Triclinic Fe2Mn3V4O18 from first principles

The starting structure is that of CoV2O6 (P-1), with the V on one of its sites replaced by Fe, and Co replaced by Mn.

VASP relaxed the atoms and the lattice in PBE+U, with PBE PAW potentials (O, V_pv, Mn_pv, Fe_pv), a 520 eV cutoff, Gaussian smearing of 0.05 eV, U = 3.25 eV on V d, U = 3.9 eV on Mn d, U = 5.3 eV on Fe d and 5×3×3 k-points along the computed cell's own vectors. r2SCAN was run once at that geometry, with no U, from the same starting spins. The spins are collinear and spin–orbit coupling is left out, so no moment has an orbital part. An atom's moment is the part within a sphere round it, so the atoms' moments needn't add up to the cell's. In a test, such moments on V to Ni lay typically 0.2 to 0.4 μB from measured ordered moments. In a test, a search of spin orders like the one below ended with antiparallel spins for three in four known antiferromagnets, and with parallel ones for seven in eight ferromagnets.

Computing times, on virtual CPUs of a shared Intel Xeon server
Method | k-points | Work | Runs | Total CPU time
PBE+U (VASP) | 5×3×3 | 1 cell of 27 atoms, relaxed | 8 | 7.6 h
r2SCAN (VASP) | 5×3×3 | 1 cell of 27 atoms, fixed geometry | 1 | 1.7 h
A total includes any relaxation, mostly from another method's geometry, and further runs for band edges, spin states, other properties or references, whose cells and meshes can differ.

The PBE+U formation energy is against the pure elements, each relaxed by the same method but with no U on V, Mn or Fe. It includes the fitted corrections of Wang et al. (2021) that the Materials Project uses: −0.687 eV for each O, −1.700 eV for each V, −1.668 eV for each Mn and −2.256 eV for each Fe. In a test on known compounds, such values lay typically 0.05 eV per atom from measured enthalpies, and over 0.18 in one case of ten. It doesn't show whether the crystal is stable against other compounds.

The crystal is triclinic, P-1 (No. 2), with a = 4.870 Å, b = 7.272 Å, c = 8.946 Å, α = 78.0°, β = 88.5°, γ = 84.8°. These and the sites are of the conventional cell, and the computed one has 27 atoms.

Element | Site | Position | Spin moment in PBE+U (μB) | Spin moment in r2SCAN (μB)
O | 2i | 0.1639, 0.1478, 0.9908 | −0.04 | −0.03
O | 2i | 0.1410, 0.1322, 0.6459 | −0.13 | −0.09
O | 2i | 0.6801, 0.1509, 0.4993 | −0.23 | −0.26
O | 2i | 0.1112, 0.1742, 0.3115 | −0.03 | −0.01
O | 2i | 0.3576, 0.8031, 0.1850 | −0.07 | −0.07
O | 2i | 0.2836, 0.4794, 0.4147 | −0.05 | −0.07
O | 2i | 0.2981, 0.4817, 0.0865 | 0.00 | 0.00
O | 2i | 0.2100, 0.4583, 0.7572 | −0.02 | −0.02
O | 2i | 0.6514, 0.1688, 0.1171 | −0.05 | −0.05
V | 2i | 0.1127, 0.4233, 0.2651 | −0.04 | −0.04
V | 2i | 0.5357, 0.7168, 0.0311 | 0.16 | 0.20
Mn | 2i | 0.0120, 0.9913, 0.1725 | 3.80 | 3.61
Mn | 1b | 0, 0, 1/2 | 2.81 | 2.57
Fe | 2i | 0.4569, 0.2901, 0.6058 | −4.20 | −3.96

Property | Method and value
Net spin moment of the 27-atom cell | PBE+U gives 1.00 μB, r2SCAN gives 1.01 μB
Formation energy | PBE+U gives −2.030 eV/atom
Volume | PBE+U gives 11.43 Å³ per atom

In PBE+U the state given has antiparallel spins that don't cancel, and a gap at the computed k-points. Its spins started with sizes of 5 μB on Mn and 5 μB on Fe. The crystal was first relaxed from a start with parallel spins, and two other patterns of signs were then tried at that geometry. The lower lay 26 meV per atom of Fe or Mn below the first state, so it was relaxed in its turn and is the one given. The first had parallel spins, with a net moment of 21.00 μB for this cell. An order that wasn't tried may lie lower. The relaxation kept the symmetry of the atoms and their starting spins. Any distortions of under 0.02 Å were then averaged out.